Crystal record: PtPb2 (I4/mmm)

PtPb2 was built from PtBi2 (I4/mmm; itself made from Bi2Pd by substitution) by replacing Bi by Pb.

How was it computed?
The geometry is from PBE+D3(BJ) (VASP, 450 eV cutoff) under symmetry constraints.

Computing times, on virtual CPUs of a shared server
Method | k-points | One run
PBE+D3(BJ) (VASP) | 11×11×11 | not given
rSCAN (GPAW) | 11×11×11 | 7.5 min on 8 CPUs
One run is the wall time to compute the 3-atom cell from scratch, at fixed geometry with those k-points, plus any analysis of its bands, orbitals and charges, which differs between methods.

The density of states is a broadened average over interpolated bands, and can be 20% or more from the value at the Fermi level itself. The Fermi velocity is from interpolated bands, which at times puts it 10 to 20% too low.

Where are the atoms?
The crystal is tetragonal (I4/mmm). Its primitive cell in extended XYZ format, in Å:
3
Lattice="0 -3.403 0 -3.403 0 0 1.7015 -1.7015 -6.2525" pbc="T T T"
Pt 0 0 0
Pb 0 -3.403 -4.528
Pb -1.701 -1.702 -1.725

What is known of its stability?
At 0 K, PBE+D3(BJ) finds no imaginary vibration at the zone centre.

What does the calculation predict?
Formation energy (eV/atom): PBE+D3(BJ) gives −0.076
Volume per atom (Å³): PBE+D3(BJ) gives 24.14
Bulk modulus (GPa): PBE+D3(BJ) gives 57
Density of states at E_F (states/eV per atom): PBE+D3(BJ) gives 0.61
Shear modulus (GPa): PBE+D3(BJ) gives 11
Debye temperature from elasticity (K): PBE+D3(BJ) gives 105
Highest phonon at Γ (cm⁻¹): PBE+D3(BJ) gives 104
Mean Fermi velocity (10⁵ m/s): PBE+D3(BJ) gives 7.5

It has no band gap in PBE+D3(BJ), and the states at the Fermi level are mainly Pb p and Pt d.